Relaxed structures: KGeAs

In KGeAs, every K atom was replaced by Na, Rb or Cs. Each began in the structure of KGeAs, and the atoms and the lattice relaxed within its symmetry.

KGeAs (P3m1), relaxed in PBEsol (Quantum ESPRESSO):
{"group": "P3m1", "cell": {"a": 3.875, "c": 6.157}, "sites": [["As", "1c", "2/3", "1/3", 0.6111], ["Ge", "1b", "1/3", "2/3", 0.4156], ["K", "1a", 0, 0, 0.0006]]}

KGeAs (P3m1), relaxed in PBEsol+D3 (GPAW):
{"group": "P3m1", "cell": {"a": 3.856, "c": 6.081}, "sites": [["As", "1c", "2/3", "1/3", 0.6105], ["Ge", "1b", "1/3", "2/3", 0.4125], ["K", "1a", 0, 0, 0.0043]]}

KGeAs (P3m1), relaxed in r2SCAN+D3(BJ) (GPAW):
{"group": "P3m1", "cell": {"a": 3.868, "c": 6.149}, "sites": [["As", "1c", "2/3", "1/3", 0.6102], ["Ge", "1b", "1/3", "2/3", 0.4156], ["K", "1a", 0, 0, 0.0014]]}

KGeAs (P3m1), relaxed in SCAN+rVV10 (VASP):
{"group": "P3m1", "cell": {"a": 3.874, "c": 6.175}, "sites": [["As", "1c", "2/3", "1/3", 0.6095], ["Ge", "1b", "1/3", "2/3", 0.4158], ["K", "1a", 0, 0, 0.002]]}

NaGeAs (P3m1), relaxed in PBEsol (Quantum ESPRESSO):
{"group": "P3m1", "cell": {"a": 3.753, "c": 5.752}, "sites": [["As", "1c", "2/3", "1/3", 0.6223], ["Ge", "1b", "1/3", "2/3", 0.405], ["Na", "1a", 0, 0, 0.9999]]}

NaGeAs (P3m1), relaxed in PBEsol+D3 (GPAW):
{"group": "P3m1", "cell": {"a": 3.738, "c": 5.643}, "sites": [["As", "1c", "2/3", "1/3", 0.623], ["Ge", "1b", "1/3", "2/3", 0.401], ["Na", "1a", 0, 0, 0.0032]]}

NaGeAs (P3m1), relaxed in r2SCAN+D3(BJ) (GPAW):
{"group": "P3m1", "cell": {"a": 3.753, "c": 5.654}, "sites": [["As", "1c", "2/3", "1/3", 0.6232], ["Ge", "1b", "1/3", "2/3", 0.4041], ["Na", "1a", 0, 0, 0]]}

NaGeAs (P3m1), relaxed in SCAN+rVV10 (VASP):
{"group": "P3m1", "cell": {"a": 3.754, "c": 5.654}, "sites": [["As", "1c", "2/3", "1/3", 0.6237], ["Ge", "1b", "1/3", "2/3", 0.4045], ["Na", "1a", 0, 0, 0.999]]}

RbGeAs (P3m1), relaxed in PBEsol (Quantum ESPRESSO):
{"group": "P3m1", "cell": {"a": 3.934, "c": 6.355}, "sites": [["As", "1c", "2/3", "1/3", 0.6059], ["Ge", "1b", "1/3", "2/3", 0.4199], ["Rb", "1a", 0, 0, 0.0014]]}

RbGeAs (P3m1), relaxed in PBEsol+D3 (GPAW):
{"group": "P3m1", "cell": {"a": 3.907, "c": 6.293}, "sites": [["As", "1c", "2/3", "1/3", 0.6049], ["Ge", "1b", "1/3", "2/3", 0.4169], ["Rb", "1a", 0, 0, 0.0054]]}

RbGeAs (P3m1), relaxed in r2SCAN+D3(BJ) (GPAW):
{"group": "P3m1", "cell": {"a": 3.922, "c": 6.413}, "sites": [["As", "1c", "2/3", "1/3", 0.6043], ["Ge", "1b", "1/3", "2/3", 0.4206], ["Rb", "1a", 0, 0, 0.0022]]}

RbGeAs (P3m1), relaxed in SCAN+rVV10 (VASP):
{"group": "P3m1", "cell": {"a": 3.931, "c": 6.405}, "sites": [["As", "1c", "2/3", "1/3", 0.6038], ["Ge", "1b", "1/3", "2/3", 0.4203], ["Rb", "1a", 0, 0, 0.0032]]}

CsGeAs (P3m1), relaxed in PBEsol (Quantum ESPRESSO):
{"group": "P3m1", "cell": {"a": 4.012, "c": 6.479}, "sites": [["As", "1c", "2/3", "1/3", 0.6006], ["Cs", "1a", 0, 0, 0.0033], ["Ge", "1b", "1/3", "2/3", 0.4233]]}

CsGeAs (P3m1), relaxed in PBEsol+D3 (GPAW):
{"group": "P3m1", "cell": {"a": 3.978, "c": 6.449}, "sites": [["As", "1c", "2/3", "1/3", 0.5992], ["Cs", "1a", 0, 0, 0.0072], ["Ge", "1b", "1/3", "2/3", 0.4208]]}

CsGeAs (P3m1), relaxed in r2SCAN+D3(BJ) (GPAW):
{"group": "P3m1", "cell": {"a": 3.998, "c": 6.653}, "sites": [["As", "1c", "2/3", "1/3", 0.5983], ["Cs", "1a", 0, 0, 0.0035], ["Ge", "1b", "1/3", "2/3", 0.4254]]}

CsGeAs (P3m1), relaxed in SCAN+rVV10 (VASP):
{"group": "P3m1", "cell": {"a": 4.012, "c": 6.626}, "sites": [["As", "1c", "2/3", "1/3", 0.5975], ["Cs", "1a", 0, 0, 0.0052], ["Ge", "1b", "1/3", "2/3", 0.4244]]}

RbGeAs (P3m1), held on the lattice of KGeAs, relaxed in r2SCAN (VASP):
{"group": "P3m1", "cell": {"a": 3.896, "c": 6.224}, "sites": [["As", "1c", "2/3", "1/3", 0.6055], ["Ge", "1b", "1/3", "2/3", 0.418], ["Rb", "1a", 0, 0, 0.0037]]}

RbGeAs (P3m1), held on the lattice of KGeAs, relaxed in PBEsol (Quantum ESPRESSO):
{"group": "P3m1", "cell": {"a": 3.875, "c": 6.157}, "sites": [["As", "1c", "2/3", "1/3", 0.6077], ["Ge", "1b", "1/3", "2/3", 0.416], ["Rb", "1a", 0, 0, 0.0035]]}

RbGeAs (P3m1), held on the lattice of KGeAs, relaxed in PBEsol+D3 (GPAW):
{"group": "P3m1", "cell": {"a": 3.855, "c": 6.082}, "sites": [["As", "1c", "2/3", "1/3", 0.6076], ["Ge", "1b", "1/3", "2/3", 0.4137], ["Rb", "1a", 0, 0, 0.0059]]}

RbGeAs (P3m1), held on the lattice of KGeAs, relaxed in r2SCAN+D3(BJ) (GPAW):
{"group": "P3m1", "cell": {"a": 3.868, "c": 6.15}, "sites": [["As", "1c", "2/3", "1/3", 0.6063], ["Ge", "1b", "1/3", "2/3", 0.4164], ["Rb", "1a", 0, 0, 0.0045]]}

RbGeAs (P3m1), held on the lattice of KGeAs, relaxed in SCAN+rVV10 (VASP):
{"group": "P3m1", "cell": {"a": 3.874, "c": 6.175}, "sites": [["As", "1c", "2/3", "1/3", 0.6058], ["Ge", "1b", "1/3", "2/3", 0.4166], ["Rb", "1a", 0, 0, 0.0048]]}
